Computed properties of SnIn2SiO6 (I4/m)

SnIn2SiO6 was derived from MgIn2SiO6 (I4/m; itself made from LaAlO3 by substitution) by replacing Mg by Sn.

Method
We optimised the atoms and lattice with plane-wave LDA, keeping the symmetry. For comparison we relaxed it with the machine-learned potential MACE-MPA-0.

Computing times, on virtual CPUs of a shared Intel Xeon (Granite Rapids) server
Method | k-points | One run
LDA | 8×8×8 | 72 s on 1 CPU
r2SCAN | 8×8×8 | 53 s on 1 CPU
HSE06 | 4×4×4 | 3 min on 1 CPU
MACE-MPA-0 | n/a | under 1 s on 1 CPU
One run is the wall time to compute the 10-atom cell from scratch, at fixed geometry with those k-points, plus any analysis of its bands, orbitals and charges, which differs between methods.

A machine-learned potential finds that this structure, once disturbed, distorts and gains at least 201 meV per atom. The density of states is a broadened average over interpolated bands, and can be 20% or more from the value at the Fermi level itself.

Structure
The crystal is tetragonal (I4/m). Its primitive cell in extended XYZ format, in Å:
10
Lattice="-2.6449 2.6449 3.853 2.6449 -2.6449 3.853 2.6449 2.6449 -3.853" pbc="T T T"
O -0.945 1.519 3.853
O 3.59 1.126 0
O 1.126 1.7 0
O 1.519 0.945 3.853
O 0 0 5.656
O 0 0 2.05
Sn 0 0 0
Si 0 0 3.853
In 0 2.645 1.927
In 2.645 0 1.927

Stability
At 0 K, MACE-MPA-0 finds it unstable, with imaginary vibration at the zone centre (down to 131i cm⁻¹).

Properties
Method | Formation energy (eV/atom) | Volume per atom (Å³) | Density of states at E_F (states/eV per atom)
LDA | −1.796 | 10.78 | 0.29
MACE-MPA-0 | −1.609 | 11.55 | n/a

It has no band gap in LDA, and the states at the Fermi level are mainly In s and O p.